Relaxed structures: Zr2Ta3Ge4

Films of Zr2Ta3Ge4 with (010) faces were cut to different thicknesses. Each has the bulk's composition, and bare surfaces. Indices refer to the conventional cell of the ordered crystal (P21/c). The in-plane lattice was held at the bulk's, and all atoms relaxed.

Zr2Ta3Ge4 (P21/c), relaxed in PBEsol:
{"group": "P2_1/c", "cell": {"a": 6.936, "b": 6.93, "c": 6.802, "beta": 109.92}, "sites": [["Ge", "4e", 0.0128, 0.6323, 0.1354], ["Ge", "4e", 0.4206, 0.0346, 0.1524], ["Ta", "2a", 0, 0, 0], ["Ta", "4e", 0.2492, 0.174, 0.7557], ["Zr", "4e", 0.3147, 0.6695, 0.9473]]}

The (010) surface of Zr2Ta3Ge4 (P21/c), 3.5 Å film, relaxed in r2SCAN:
9
Lattice="6.8501 0.0014 0 -2.3792 6.5592 0 0 0 15.4116" pbc="T T F"
Ge 2.208 6.398 6.247
Zr 2.383 1.83 6.797
Ta -0.049 5.331 6.995
Ge 4.538 3.857 7.624
Ta 0 0 7.706
Ge -0.067 2.704 7.787
Ta 4.52 1.23 8.417
Zr 2.088 4.73 8.615
Ge 2.263 0.163 9.165

The (010) surface of Zr2Ta3Ge4 (P21/c), 3.5 Å film, relaxed in PBEsol:
9
Lattice="6.8017 0.0002 0 -2.3635 6.5213 0 0 0 15.4116" pbc="T T F"
Ge 2.202 6.356 6.228
Zr 2.359 1.836 6.829
Ta -0.052 5.308 7.019
Ge 4.494 3.832 7.539
Ta 0 0 7.706
Ge -0.056 2.69 7.873
Ta 4.491 1.214 8.393
Zr 2.079 4.686 8.583
Ge 2.236 0.166 9.184

The (010) surface of Zr2Ta3Ge4 (P21/c), 6.9 Å film, relaxed in r2SCAN:
18
Lattice="6.8501 0.0014 0 -2.3792 6.5592 0 0 0 18.8766" pbc="T T F"
Ta -0.239 5.167 6.62
Zr 2.331 1.853 6.805
Ge 2.05 6.457 6.751
Ge 4.36 3.881 7.173
Ta 0.088 0.04 7.72
Ge -0.036 2.8 7.767
Ge 0.221 6.468 8.738
Ta 4.553 1.692 8.934
Zr 2.176 4.444 8.934
Ta 1.128 1.691 9.942
Zr -1.249 4.444 9.943
Ge 3.646 6.469 10.138
Ge 3.389 2.801 11.109
Ta 3.513 0.041 11.157
Ge 0.935 3.88 11.704
Zr 5.756 1.854 12.071
Ge -1.375 6.456 12.126
Ta 3.186 5.167 12.256

The (010) surface of Zr2Ta3Ge4 (P21/c), 6.9 Å film, relaxed in PBEsol:
18
Lattice="6.8017 0.0002 0 -2.3635 6.5213 0 0 0 18.8766" pbc="T T F"
Ta -0.236 5.14 6.621
Zr 2.308 1.831 6.825
Ge 2.05 6.422 6.762
Ge 4.315 3.86 7.197
Ta 0.089 0.038 7.724
Ge -0.04 2.789 7.777
Ge 0.222 6.424 8.744
Ta 4.52 1.687 8.937
Zr 2.161 4.416 8.946
Ta 1.119 1.687 9.939
Zr -1.24 4.416 9.93
Ge 3.623 6.424 10.132
Ge 3.361 2.789 11.099
Ta 3.49 0.038 11.153
Ge 0.914 3.86 11.68
Zr 5.709 1.831 12.051
Ge -1.351 6.422 12.115
Ta 3.165 5.14 12.256

The (010) surface of Zr2Ta3Ge4 (P21/c), 10.4 Å film, relaxed in r2SCAN:
27
Lattice="6.8501 0.0014 0 -2.3792 6.5592 0 0 0 22.3415" pbc="T T F"
Ta -0.292 5.142 6.601
Ge 2.033 6.419 6.71
Zr 2.321 1.82 6.78
Ge 4.32 3.846 7.131
Ge -0.065 2.76 7.728
Ta -2.336 6.554 7.771
Ge 0.212 6.436 8.695
Ta 4.564 1.623 8.878
Zr 2.183 4.445 8.879
Ta 1.148 1.653 9.927
Zr -1.295 4.458 9.921
Ge 3.569 6.48 10.265
Ge 3.486 2.744 10.933
Ta 3.425 0.001 11.171
Ge 0.985 3.816 11.408
Ge 0.902 0.081 12.076
Zr 5.766 2.102 12.421
Ta 3.323 4.907 12.414
Zr 2.288 2.116 13.462
Ta -0.094 4.938 13.463
Ge 4.259 0.124 13.646
Ta 6.807 0.006 14.57
Ge 4.536 3.801 14.613
Ge 0.151 2.714 15.211
Ge 2.438 0.141 15.631
Zr 2.15 4.741 15.562
Ta 4.763 1.418 15.741

The (010) surface of Zr2Ta3Ge4 (P21/c), 10.4 Å film, relaxed in PBEsol:
27
Lattice="6.8017 0.0002 0 -2.3635 6.5213 0 0 0 22.3415" pbc="T T F"
Ta -0.286 5.115 6.609
Ge 2.035 6.385 6.727
Zr 2.299 1.8 6.808
Ge 4.281 3.827 7.164
Ge -0.062 2.753 7.751
Ta -2.316 6.516 7.786
Ge 0.215 6.39 8.708
Ta 4.534 1.618 8.887
Zr 2.17 4.416 8.897
Ta 1.139 1.643 9.929
Zr -1.283 4.433 9.928
Ge 3.541 6.436 10.269
Ge 3.461 2.727 10.937
Ta 3.401 0 11.171
Ge 0.977 3.794 11.404
Ge 0.897 0.086 12.073
Zr 5.721 2.089 12.413
Ta 3.299 4.879 12.413
Zr 2.269 2.106 13.445
Ta -0.096 4.903 13.454
Ge 4.223 0.132 13.633
Ta 6.754 0.006 14.556
Ge 4.5 3.768 14.591
Ge 0.157 2.695 15.178
Zr 2.14 4.722 15.533
Ge 2.403 0.136 15.614
Ta 4.724 1.406 15.732

The (010) surface of Zr2Ta3Ge4 (P21/c), 13.9 Å film, relaxed in r2SCAN:
36
Lattice="6.8501 0.0014 0 -2.3792 6.5592 0 0 0 25.8065" pbc="T T F"
Ta -0.273 5.166 6.6
Ge 2.052 6.436 6.71
Zr 2.343 1.847 6.772
Ge 4.336 3.868 7.116
Ge -0.049 2.78 7.711
Ta 0.068 0.024 7.755
Ge 0.235 6.461 8.701
Ta 4.583 1.649 8.87
Zr 2.193 4.45 8.869
Ta 1.145 1.673 9.916
Zr -1.288 4.474 9.911
Ge 3.574 6.495 10.23
Ge 3.478 2.765 10.905
Ta 3.445 0.013 11.203
Ge 0.999 3.826 11.39
Ge 0.906 0.092 12.048
Zr 5.748 2.084 12.341
Ta 3.319 4.943 12.367
Ta -0.106 4.943 13.439
Zr 2.323 2.083 13.465
Ge 4.331 0.092 13.758
Ge 4.424 3.826 14.417
Ta 0.02 0.012 14.603
Ge 0.053 2.764 14.901
Ge 0.149 6.494 15.577
Ta 4.57 1.674 15.891
Zr 2.137 4.475 15.896
Ta 1.158 1.649 16.937
Zr -1.232 4.45 16.937
Ge 3.66 6.461 17.105
Ta 3.493 0.025 18.052
Ge 3.376 2.78 18.096
Ge 0.911 3.867 18.691
Zr 5.768 1.847 19.035
Ge -1.373 6.435 19.097
Ta 3.152 5.167 19.207

The (010) surface of Zr2Ta3Ge4 (P21/c), 13.9 Å film, relaxed in PBEsol:
36
Lattice="6.8017 0.0002 0 -2.3635 6.5213 0 0 0 25.8065" pbc="T T F"
Ta -0.268 5.139 6.617
Ge 2.053 6.401 6.736
Zr 2.318 1.823 6.809
Ge 4.296 3.848 7.157
Ge -0.048 2.772 7.742
Ta 0.071 0.022 7.778
Ge 0.237 6.413 8.725
Ta 4.551 1.646 8.888
Zr 2.179 4.421 8.897
Ta 1.135 1.663 9.926
Zr -1.277 4.448 9.929
Ge 3.544 6.45 10.24
Ge 3.45 2.745 10.921
Ta 3.42 0.013 11.213
Ge 0.987 3.802 11.396
Ge 0.899 0.101 12.054
Zr 5.704 2.072 12.343
Ta 3.292 4.914 12.371
Ta -0.109 4.914 13.436
Zr 2.303 2.072 13.463
Ge 4.3 0.101 13.752
Ge 4.388 3.802 14.411
Ta 0.019 0.013 14.593
Ge 0.049 2.745 14.886
Ge 0.143 6.45 15.566
Ta 4.536 1.663 15.881
Zr 2.123 4.449 15.877
Ta 1.151 1.646 16.918
Zr -1.222 4.421 16.91
Ge 3.638 6.413 17.081
Ta 3.471 0.022 18.028
Ge 3.353 2.772 18.065
Ge 0.895 3.848 18.649
Zr 5.719 1.823 18.998
Ge -1.348 6.401 19.071
Ta 3.133 5.14 19.189
